Relaxed structures: FeCoNi4S8

One point defect at a time was put into FeCoNi4S8: S-on-Ni antisite; Co-on-Ni antisite; Co interstitial. The perfect cell has 28 atoms. Its lattice was held, and the atoms relaxed.

A neutral S-on-Ni antisite in FeCoNi4S8 (I-4m2), 28-atom cell, relaxed in r2SCAN:
28
Lattice="4.6647 0 -4.6647 4.6647 0 4.6647 0 -9.3293 0" pbc="T T T"
Ni 3.502 -3.495 -3.497
Ni 5.829 -8.169 -1.17
Ni 1.168 -3.495 -1.162
S 3.429 -3.421 -1.236
Ni 3.497 -1.167 -1.167
S 3.552 -8.23 -1.113
S 5.885 -5.881 -1.149
S 5.783 -1.122 -1.11
Co 4.666 -4.631 0.001
S 5.78 -8.224 1.115
S 8.128 -5.782 1.117
S 1.123 -3.453 1.123
S 3.555 -1.122 1.118
S 1.217 -8.191 1.217
Ni 3.494 -8.169 1.165
S 3.516 -5.881 1.22
S 1.187 -5.847 1.187
S 5.887 -3.438 1.223
Ni 5.833 -1.168 1.168
S 8.104 -1.221 1.221
Fe 6.987 -7.027 2.323
Fe 2.351 -2.304 2.351
S 3.441 -8.12 3.441
S 5.885 -1.221 3.439
Ni 3.501 -5.832 3.501
S 5.782 -5.782 3.463
S 3.552 -3.531 3.552
Co 4.647 -0.022 4.647

A neutral S-on-Ni antisite in FeCoNi4S8 (I-4m2), 28-atom cell, relaxed in PBEsol:
28
Lattice="4.6186 0 -4.6188 4.6186 0 4.6188 0 -9.2376 0" pbc="T T T"
Ni 3.474 -3.464 -3.464
Ni 5.769 -8.086 -1.162
S 3.395 -3.385 -1.224
Ni 3.465 -1.153 -1.154
S 3.517 -8.149 -1.102
S 5.831 -5.827 -1.14
Ni 1.155 -3.464 -1.145
S 5.723 -1.106 -1.097
Co 4.62 -4.58 0.001
S 5.717 -8.143 1.099
S 8.054 -5.721 1.101
S 1.11 -3.428 1.11
S 3.521 -1.106 1.105
S 1.206 -8.106 1.206
Ni 3.456 -8.086 1.151
S 1.17 -5.786 1.17
S 3.479 -5.827 1.213
S 5.837 -3.404 1.218
Ni 5.775 -1.156 1.156
S 8.022 -1.215 1.212
Fe 6.919 -6.962 2.3
Fe 2.33 -2.279 2.33
S 3.405 -8.04 3.405
S 5.72 -5.721 3.436
S 5.831 -1.215 3.404
Ni 3.466 -5.774 3.466
S 3.517 -3.498 3.518
Co 4.599 -0.026 4.599

A neutral S-on-Ni antisite in FeCoNi4S8 (I-4m2), 28-atom cell, relaxed in r2SCAN+rVV10:
28
Lattice="4.6499 0 -4.6499 4.6499 0 4.6499 0 -9.2997 0" pbc="T T T"
Ni 3.492 -3.485 -3.486
Ni 5.811 -8.142 -1.167
Ni 1.164 -3.485 -1.158
S 3.419 -3.41 -1.231
Ni 3.487 -1.163 -1.163
S 3.54 -8.204 -1.109
S 5.866 -5.862 -1.145
S 5.765 -1.118 -1.107
Co 4.65 -4.616 0
S 5.762 -8.198 1.112
S 8.103 -5.763 1.113
S 1.119 -3.443 1.119
S 3.543 -1.118 1.115
S 1.213 -8.165 1.213
Ni 3.483 -8.142 1.161
S 3.504 -5.862 1.216
S 1.182 -5.828 1.182
S 5.869 -3.427 1.219
Ni 5.814 -1.164 1.164
S 8.078 -1.217 1.217
Fe 6.966 -7.005 2.316
Fe 2.343 -2.297 2.343
S 3.43 -8.095 3.43
S 5.867 -1.217 3.428
Ni 3.49 -5.813 3.49
S 5.763 -5.763 3.453
S 3.541 -3.52 3.541
Co 4.633 -0.022 4.633

A neutral Co-on-Ni antisite in FeCoNi4S8 (I-4m2), 28-atom cell, relaxed in r2SCAN:
28
Lattice="4.6647 0 -4.6647 4.6647 0 4.6647 0 -9.3293 0" pbc="T T T"
S 3.574 -5.787 -3.541
Ni 3.5 -3.499 -3.498
S 3.447 -1.224 -3.444
Fe 2.332 -7 -2.332
Ni 5.836 -8.156 -1.173
S 5.884 -5.881 -1.248
Ni 1.167 -3.499 -1.165
S 3.444 -3.453 -1.22
S 1.22 -1.224 -1.217
Ni 3.496 -1.169 -1.169
S 3.54 -8.201 -1.124
S 1.124 -5.787 -1.091
S 5.784 -1.116 -1.125
Co 4.664 -4.662 -0.001
S 5.783 -8.206 1.119
S 1.124 -3.576 1.124
S 3.54 -1.116 1.12
Ni 3.491 -8.156 1.172
S 1.219 -8.078 1.219
S 3.416 -5.881 1.22
Co 1.17 -5.833 1.17
S 5.885 -3.45 1.221
Ni 5.832 -1.169 1.168
Fe 2.335 -2.331 2.335
S 3.45 -8.103 3.45
Ni 3.496 -5.834 3.496
S 3.539 -3.55 3.539
Co 4.663 -0.001 4.663

A neutral Co-on-Ni antisite in FeCoNi4S8 (I-4m2), 28-atom cell, relaxed in PBEsol:
28
Lattice="4.6186 0 -4.6188 4.6186 0 4.6188 0 -9.2376 0" pbc="T T T"
S 3.542 -5.733 -3.504
Ni 3.467 -3.468 -3.467
S 3.411 -1.215 -3.408
Ni 5.778 -8.077 -1.16
S 5.825 -5.823 -1.239
Ni 1.152 -3.468 -1.152
S 3.408 -3.418 -1.21
S 1.21 -1.215 -1.208
Ni 3.463 -1.156 -1.156
S 3.507 -8.121 -1.112
S 1.115 -5.733 -1.077
S 5.726 -1.102 -1.112
Co 4.619 -4.62 0
Co 0.001 -0.001 0.001
S 5.724 -8.126 1.106
S 1.114 -3.545 1.114
S 3.506 -1.102 1.107
Ni 3.459 -8.077 1.16
S 1.207 -7.994 1.207
Co 1.157 -5.774 1.157
S 3.379 -5.823 1.207
S 5.829 -3.413 1.211
Ni 5.773 -1.155 1.154
Fe 6.927 -6.928 2.308
Fe 2.31 -2.308 2.31
S 3.415 -8.021 3.415
Ni 3.464 -5.774 3.464
S 3.505 -3.516 3.505

A neutral Co-on-Ni antisite in FeCoNi4S8 (I-4m2), 28-atom cell, relaxed in r2SCAN+rVV10:
28
Lattice="4.6499 0 -4.6499 4.6499 0 4.6499 0 -9.2997 0" pbc="T T T"
S 3.562 -5.77 -3.529
Ni 3.489 -3.489 -3.487
S 3.437 -1.219 -3.434
Ni 5.817 -8.131 -1.169
S 5.865 -5.862 -1.243
Ni 1.163 -3.489 -1.161
S 3.434 -3.443 -1.216
S 1.216 -1.219 -1.213
Ni 3.485 -1.165 -1.165
S 3.529 -8.174 -1.121
S 1.121 -5.77 -1.088
S 5.766 -1.113 -1.121
Co 4.649 -4.648 -0.001
S 5.765 -8.18 1.115
S 1.121 -3.564 1.121
S 3.529 -1.113 1.116
S 1.215 -8.053 1.215
Ni 3.481 -8.131 1.167
S 3.406 -5.862 1.215
Co 1.166 -5.814 1.166
S 5.866 -3.439 1.217
Ni 5.813 -1.165 1.164
Fe 6.974 -6.978 2.324
Fe 2.327 -2.323 2.327
S 3.439 -8.078 3.439
Ni 3.485 -5.815 3.485
S 3.528 -3.538 3.528
Co 4.649 -0.001 4.649

A neutral Co interstitial in FeCoNi4S8 (I-4m2), 28-atom cell, relaxed in r2SCAN:
29
Lattice="4.6647 0 -4.6647 4.6647 0 4.6647 0 -9.3293 0" pbc="T T T"
Ni 5.829 -5.866 -3.472
S 5.765 -3.561 -3.536
S 5.902 -8.143 -3.399
Fe 6.981 -2.379 -2.32
Ni 5.812 -8.228 -1.151
S 8.06 -8.143 -1.241
S 5.869 -5.926 -1.209
Ni 8.133 -5.866 -1.168
S 3.431 -3.499 -1.206
Ni 3.453 -1.215 -1.183
S 3.557 -8.323 -1.08
S 8.197 -3.561 -1.105
S 5.77 -1.2 -1.11
Co 9.313 -9.275 0.012
Co 4.649 -4.706 0.012
S 5.74 -8.323 1.103
S 8.215 -6.044 1.11
Ni 8.216 -3.273 1.109
S 3.527 -1.2 1.134
Ni 3.486 -8.228 1.175
S 3.428 -5.926 1.233
S 5.867 -3.499 1.23
Ni 5.844 -1.215 1.207
S 8.108 -1.121 1.217
Fe 6.981 -7.216 2.344
Co 6.981 -4.884 2.344
S 5.854 -1.121 3.471
S 5.747 -6.044 3.578
Ni 5.746 -3.273 3.579

A neutral Co interstitial in FeCoNi4S8 (I-4m2), 28-atom cell, relaxed in PBEsol:
29
Lattice="4.6187 0 -4.6187 4.6187 0 4.6187 0 -9.2376 0" pbc="T T T"
S 5.71 -3.528 -3.5
S 5.849 -8.056 -3.36
Ni 5.77 -5.8 -3.44
Fe 6.912 -2.351 -2.298
S 7.975 -8.056 -1.235
S 5.815 -5.871 -1.2
Ni 8.054 -5.8 -1.156
S 3.402 -3.46 -1.189
Ni 3.417 -1.215 -1.175
S 3.526 -8.248 -1.065
Ni 5.751 -8.148 -1.136
S 8.115 -3.528 -1.095
S 5.709 -1.185 -1.094
Co 9.222 -9.17 0.012
Co 4.603 -4.66 0.012
S 5.68 -8.248 1.089
S 8.142 -5.991 1.092
Ni 8.138 -3.24 1.095
S 3.497 -1.185 1.118
Ni 3.455 -8.148 1.16
S 3.391 -5.871 1.224
S 5.804 -3.46 1.213
Ni 5.789 -1.215 1.198
S 8.029 -1.106 1.205
Fe 6.912 -7.156 2.321
Co 6.912 -4.837 2.321
S 5.796 -1.106 3.438
Ni 5.686 -3.24 3.547
S 5.683 -5.991 3.551

A neutral Co interstitial in FeCoNi4S8 (I-4m2), 28-atom cell, relaxed in r2SCAN+rVV10:
29
Lattice="4.6499 0 -4.6499 4.6499 0 4.6499 0 -9.2997 0" pbc="T T T"
Ni 5.811 -5.848 -3.461
S 5.748 -3.552 -3.524
S 5.883 -8.118 -3.389
Fe 6.959 -2.372 -2.313
S 8.035 -8.118 -1.237
S 5.85 -5.906 -1.204
Ni 8.107 -5.848 -1.165
S 3.422 -3.485 -1.201
Ni 3.444 -1.212 -1.179
S 3.546 -8.295 -1.076
Ni 5.793 -8.201 -1.147
S 8.17 -3.552 -1.102
S 5.752 -1.195 -1.106
Co 9.284 -9.245 0.012
Co 4.634 -4.689 0.012
S 5.722 -8.295 1.099
S 8.191 -6.026 1.105
Ni 8.191 -3.265 1.105
S 3.516 -1.195 1.13
Ni 3.475 -8.201 1.171
S 3.418 -5.906 1.228
S 5.846 -3.485 1.224
Ni 5.824 -1.212 1.202
S 8.082 -1.117 1.213
Fe 6.959 -7.194 2.337
Co 6.959 -4.869 2.337
S 5.836 -1.117 3.46
S 5.727 -6.026 3.569
Ni 5.727 -3.265 3.569
